Relaxed structures: WMoS6

Biaxial strain was applied to WMoS6 in the (001) plane. Positive strain is tensile. Indices refer to the conventional cell of the ordered crystal (Amm2). The atoms and the rest of the lattice relaxed, so that the only stress is the imposed one.

WMoS6 (Amm2), +1.5% biaxial strain in the (001) plane, relaxed in rVV10:
{"group": "Amm2", "cell": {"a": 4.721, "b": 4.443, "c": 17.395}, "sites": [["Mo", "2a", 0, 0, 0.1087], ["S", "2a", 0, 0, 0.2303], ["S", "2a", 0, 0, 0.5602], ["S", "2a", 0, 0, 0.9172], ["S", "2b", 0.5, 0, 0.0799], ["S", "2b", 0.5, 0, 0.4411], ["S", "2b", 0.5, 0, 0.7699], ["W", "2b", 0.5, 0, 0.8927]]}

WMoS6 (Amm2), +3% biaxial strain in the (001) plane, relaxed in rVV10:
{"group": "Amm2", "cell": {"a": 4.79, "b": 4.508, "c": 16.77}, "sites": [["Mo", "2a", 0, 0, 0.8943], ["S", "2a", 0, 0, 0.079], ["S", "2a", 0, 0, 0.4383], ["S", "2a", 0, 0, 0.7681], ["S", "2b", 0.5, 0, 0.2318], ["S", "2b", 0.5, 0, 0.5604], ["S", "2b", 0.5, 0, 0.9239], ["W", "2b", 0.5, 0, 0.1042]]}

WMoS6 (Amm2), +4.5% biaxial strain in the (001) plane, relaxed in rVV10:
{"group": "Amm2", "cell": {"a": 4.86, "b": 4.574, "c": 16.333}, "sites": [["Mo", "2a", 0, 0, 0.1035], ["S", "2a", 0, 0, 0.2333], ["S", "2a", 0, 0, 0.5654], ["S", "2a", 0, 0, 0.9245], ["S", "2b", 0.5, 0, 0.0731], ["S", "2b", 0.5, 0, 0.4355], ["S", "2b", 0.5, 0, 0.7667], ["W", "2b", 0.5, 0, 0.8979]]}

WMoS6 (Amm2), +4.5% biaxial strain in the (001) plane, other dimensions held, relaxed in rVV10:
{"group": "Amm2", "cell": {"a": 4.86, "b": 4.574, "c": 18.029}, "sites": [["Mo", "2a", 0, 0, 0.0985], ["S", "2a", 0, 0, 0.2162], ["S", "2a", 0, 0, 0.5636], ["S", "2a", 0, 0, 0.9298], ["S", "2b", 0.5, 0, 0.0678], ["S", "2b", 0.5, 0, 0.4372], ["S", "2b", 0.5, 0, 0.7841], ["W", "2b", 0.5, 0, 0.9029]]}
